Relaxed structures: CdZn4S4Se

In CdZn4S4Se, every Zn atom was replaced by Be, Mg, Cu or Hg. Each began in the structure of CdZn4S4Se, and the atoms and the lattice relaxed within its symmetry.

CdBe4S4Se (R3m), relaxed in PBEsol:
{"group": "R3m", "cell": {"a": 3.548, "c": 45.239}, "sites": [["Be", "3a", 0, 0, 0.1363], ["Be", "3a", 0, 0, 0.2586], ["Be", "3a", 0, 0, 0.5308], ["Be", "3a", 0, 0, 0.7426], ["Cd", "3a", 0, 0, 0.9943], ["S", "3a", 0, 0, 0.0902], ["S", "3a", 0, 0, 0.2124], ["S", "3a", 0, 0, 0.4845], ["S", "3a", 0, 0, 0.9397], ["Se", "3a", 0, 0, 0.6939]]}

CdMg4S4Se (R3m), relaxed in PBEsol:
{"group": "R3m", "cell": {"a": 4.064, "c": 49.603}, "sites": [["Cd", "3a", 0, 0, 0.9969], ["Mg", "3a", 0, 0, 0.1354], ["Mg", "3a", 0, 0, 0.2646], ["Mg", "3a", 0, 0, 0.533], ["Mg", "3a", 0, 0, 0.7372], ["S", "3a", 0, 0, 0.0859], ["S", "3a", 0, 0, 0.2151], ["S", "3a", 0, 0, 0.4837], ["S", "3a", 0, 0, 0.9462], ["Se", "3a", 0, 0, 0.6853]]}

CdCu4S4Se (R3m), relaxed in PBEsol:
{"group": "R3m", "cell": {"a": 3.679, "c": 47.508}, "sites": [["Cd", "3a", 0, 0, 0.9931], ["Cu", "3a", 0, 0, 0.1359], ["Cu", "3a", 0, 0, 0.2604], ["Cu", "3a", 0, 0, 0.532], ["Cu", "3a", 0, 0, 0.7414], ["S", "3a", 0, 0, 0.0892], ["S", "3a", 0, 0, 0.2134], ["S", "3a", 0, 0, 0.4848], ["S", "3a", 0, 0, 0.9417], ["Se", "3a", 0, 0, 0.6914]]}

CdHg4S4Se (R3m), relaxed in PBEsol:
{"group": "R3m", "cell": {"a": 4.185, "c": 51.206}, "sites": [["Cd", "3a", 0, 0, 0.0022], ["Hg", "3a", 0, 0, 0.2648], ["Hg", "3a", 0, 0, 0.4664], ["Hg", "3a", 0, 0, 0.734], ["Hg", "3a", 0, 0, 0.8656], ["S", "3a", 0, 0, 0.0514], ["S", "3a", 0, 0, 0.5163], ["S", "3a", 0, 0, 0.7838], ["S", "3a", 0, 0, 0.9154], ["Se", "3a", 0, 0, 0.3167]]}
